Relaxed structures: BaSrCl4

Films of BaSrCl4 with (101) faces were cut to different thicknesses. Each has the bulk's composition, and bare surfaces. Indices refer to the conventional cell of the ordered crystal (P4/mmm). On the cubic axes of the simpler crystal in which Sr and Ba aren't told apart, (101) is of the type {111}. The in-plane lattice was held at the bulk's, and all atoms relaxed.

The (101) surface of BaSrCl4 (P4/mmm), 4.1 Å film, relaxed in PBEsol (GPAW):
6
Lattice="8.6849 0 0 0 4.9924 0 0 0 15.1332" pbc="T T F"
Cl 8.605 0 6.481
Cl 4.459 2.496 6.46
Sr 5.815 0 7.567
Ba 1.473 2.496 7.567
Cl 3.026 0 8.652
Cl 7.172 2.496 8.673

The (101) surface of BaSrCl4 (P4/mmm), 8.2 Å film, relaxed in PBEsol (GPAW):
12
Lattice="8.6849 0 0 0 4.9924 0 0 0 19.2203" pbc="T T F"
Cl 8.573 0 6.472
Cl 4.498 2.496 6.528
Ba 1.474 2.496 7.507
Sr 5.828 0 7.661
Cl 2.987 0 8.593
Cl 7.228 2.496 8.638
Cl 5.774 0 10.628
Cl 1.533 2.496 10.583
Sr 2.934 0 11.559
Ba 7.287 2.496 11.713
Cl 0.188 0 12.748
Cl 4.263 2.496 12.692

The (101) surface of BaSrCl4 (P4/mmm), 12.3 Å film, relaxed in PBEsol (GPAW):
18
Lattice="8.6849 0 0 0 4.9924 0 0 0 23.3075" pbc="T T F"
Cl 8.586 0 6.466
Cl 4.481 2.496 6.501
Ba 1.485 2.496 7.513
Sr 5.815 0 7.627
Cl 2.983 0 8.615
Cl 7.226 2.496 8.572
Cl 5.756 0 10.605
Cl 1.567 2.496 10.628
Sr 2.946 0 11.654
Ba 7.288 2.496 11.654
Cl 0.136 0 12.702
Cl 4.325 2.496 12.679
Cl 2.909 0 14.692
Cl 7.351 2.496 14.736
Sr 0.077 0 15.68
Ba 4.406 2.496 15.794
Cl 5.99 0 16.841
Cl 1.41 2.496 16.806

The (101) surface of BaSrCl4 (P4/mmm), 16.3 Å film, relaxed in PBEsol (GPAW):
24
Lattice="8.6849 0 0 0 4.9924 0 0 0 27.3946" pbc="T T F"
Cl 8.584 0 6.454
Cl 4.483 2.496 6.498
Ba 1.482 2.496 7.498
Sr 5.817 0 7.626
Cl 2.979 0 8.603
Cl 7.229 2.496 8.571
Cl 5.761 0 10.598
Cl 1.557 2.496 10.611
Sr 2.933 0 11.628
Ba 7.297 2.496 11.655
Cl 4.324 2.496 12.623
Cl 0.129 0 12.718
Cl 2.894 0 14.677
Cl 7.383 2.496 14.772
Ba 4.41 2.496 15.74
Sr 0.09 0 15.767
Cl 5.946 0 16.797
Cl 1.466 2.496 16.784
Cl 0.043 0 18.792
Cl 4.478 2.496 18.824
Sr 5.89 0 19.769
Ba 1.54 2.496 19.896
Cl 3.124 0 20.941
Cl 7.224 2.496 20.897
